CuAgAl2O4 (P-3m1)

This crystal was built from AgAlO2 (P63/mmc) by making a 2 + 2 superlattice of Ag and Cu (0001) planes.

The geometry is from r2SCAN (VASP, 520 eV cutoff) under symmetry constraints. Single-point runs followed with the hybrid HSE06 (VASP).

Computing times, on virtual CPUs of a shared AMD EPYC server
Method | k-points | One run
r2SCAN (VASP) | 11×11×1 | 8 min on 4 CPUs
M11-L (VASP) | 11×11×1 | 19 min on 6 CPUs
HSE06 (VASP) | 6×6×1 | 5.1 min on 16 CPUs
One run is the wall time to compute the 16-atom cell from scratch, at fixed geometry with those k-points, plus any analysis of its bands, orbitals and charges, which differs between methods.

For the thermal conductivity, force constants were fitted to randomly displaced supercells, with k-meshes of their own, for the phonons' Boltzmann equation with three-phonon, four-phonon and isotope scattering. The crystal is perfect, ordered and at its 0 K volume, and conduction and scattering by electrons are left out. With r2SCAN or PBEsol, half of about 90 measured crystals came within a fifth and nine in ten within a factor of 2, not counting the softest and most anharmonic, for which no value is given. Where no program gave Born charges under r2SCAN, PBEsol's were used, which in eleven tests changed a value by up to 4%. A random alloy can conduct several times less than an ordered one, and tens of times less if its masses differ widely. A learned potential lacks long-range dipole forces, and is typically 10 to 25% from DFT.

Trigonal, P-3m1 (No. 164), with a = 2.863 Å, c = 23.563 Å
O 2d (2/3, 1/3, 0.1990), 2d (1/3, 2/3, 0.2803), 2d (2/3, 1/3, 0.0407), 2d (1/3, 2/3, 0.4594)
Al 2c (0, 0, 0.2397), 1a (0, 0, 0), 1b (0, 0, 1/2)
Cu 2d (2/3, 1/3, 0.1199)
Ag 2d (1/3, 2/3, 0.3698)

At 0 K, r2SCAN finds no imaginary vibration at the zone centre.

Method | Band gap (eV) | Formation energy (eV/atom) | Volume per atom (Å³) | Mean lattice thermal conductivity at 300 K (W/(m K))
r2SCAN | 1.17 | −2.285 | 10.45 | 37.8
HSE06 | 2.24 | n/a | n/a | n/a

In r2SCAN the gap is indirect; the valence edge is mainly Cu d. The machine-learned potential PET-OMat-S disagrees on the mean lattice thermal conductivity at 300 K, giving 27.7 W/(m K).